Hexagonal TiTa2CN2 from first principles

This crystal was derived from TiW2CN2 (P-6m2; itself made from WN by substitution) by replacing W by Ta.

Structure relaxed by PBEsol in the program VASP. Relaxed separately: the machine-learned potential PET-OMat-S.

Computing times, on virtual CPUs of a shared server
Method | k-points | One run
PBEsol (VASP) | 16×16×5 | 3.5 min on 1 CPU
r2SCAN (VASP) | 16×16×5 | 6.3 min on 16 CPUs
PET-OMat-S | n/a | under 1 s on 1 CPU
One run is the wall time to compute the 6-atom cell from scratch, at fixed geometry with those k-points, plus any analysis of its bands, orbitals and charges, which differs between methods.

The formation energy's elemental references include diamond-cubic C. The plasma energy is the unscreened one, from the bands' slopes on the Fermi surface, which was sampled on a fine grid of its own, and not on the k-mesh. It is not the plasmon's energy, which is shifted by transitions between bands. Among metals that have been measured, Drude fits to optical data mostly come within 10% of such values for simple and noble metals. They are up to about 40% lower for transition metals and their compounds, and lower still for strongly correlated ones. The mean over directions is a root mean square, and can be far from the value in any one direction: here the values in the basal plane and along c differ by a factor of up to 1.5. Spin-orbit coupling can matter with Ta: in tests on metals with 5d elements, it lowered the plasma energy by 5% typically and 17% at most. The spins were started parallel, and another order may lie lower.

Formation energy (eV/atom): PBEsol gives −1.082, PET-OMat-S gives −1.020
Spin moment per atom (μB): PBEsol gives 0.11
Volume per atom (Å³): PBEsol gives 10.54, PET-OMat-S gives 10.80
Drude plasma energy (mean over directions), in eV: PBEsol gives 4.25

It has no band gap in PBEsol, and the states at the Fermi level are mainly Ta d and Ti d. In Quantum ESPRESSO, PBEsol converged to another spin state.

At 0 K, PET-OMat-S finds no imaginary vibration in a supercell of 24 atoms.

data_TiTa2CN2
_symmetry_space_group_name_H-M 'P-6m2'
_symmetry_Int_Tables_number 187
_cell_length_a 2.95
_cell_length_b 2.95
_cell_length_c 8.396
_cell_angle_alpha 90
_cell_angle_beta 90
_cell_angle_gamma 120
loop_
_atom_site_label
_atom_site_fract_x
_atom_site_fract_y
_atom_site_fract_z
C1 0.6667 0.3333 0
N1 0.6667 0.3333 0.3401
Ti1 0 0 0.5
Ta1 0 0 0.1692